Relaxed structures: VF2

Biaxial strain was applied to VF2 in the (001) plane. Positive strain is tensile. The atoms and the rest of the lattice relaxed, so that the only stress is the imposed one.

VF2 (P42/mnm), spin-polarized, relaxed in PBEsol (VASP):
{"group": "P4_2/mnm", "cell": {"a": 4.733, "c": 3.249}, "sites": [["F", "4f", 0.193, 0.807, 0.5], ["V", "2a", 0, 0, 0]]}

VF2 (P42/mnm), -0.5% biaxial strain in the (001) plane, spin-polarized, relaxed in PBEsol (VASP):
{"group": "P4_2/mnm", "cell": {"a": 4.709, "c": 3.263}, "sites": [["F", "4f", 0.1924, 0.8076, 0.5], ["V", "2a", 0, 0, 0]]}

VF2 (P42/mnm), +0.5% biaxial strain in the (001) plane, spin-polarized, relaxed in PBEsol (VASP):
{"group": "P4_2/mnm", "cell": {"a": 4.756, "c": 3.235}, "sites": [["F", "4f", 0.1936, 0.8064, 0.5], ["V", "2a", 0, 0, 0]]}

VF2 (P42/mnm), +1% biaxial strain in the (001) plane, spin-polarized, relaxed in PBEsol (VASP):
{"group": "P4_2/mnm", "cell": {"a": 4.78, "c": 3.22}, "sites": [["F", "4f", 0.1942, 0.8058, 0.5], ["V", "2a", 0, 0, 0]]}

VF2 (P42/mnm), +1% biaxial strain in the (001) plane, other dimensions held, spin-polarized, relaxed in PBEsol (VASP):
{"group": "P4_2/mnm", "cell": {"a": 4.78, "c": 3.249}, "sites": [["F", "4f", 0.1934, 0.8066, 0.5], ["V", "2a", 0, 0, 0]]}
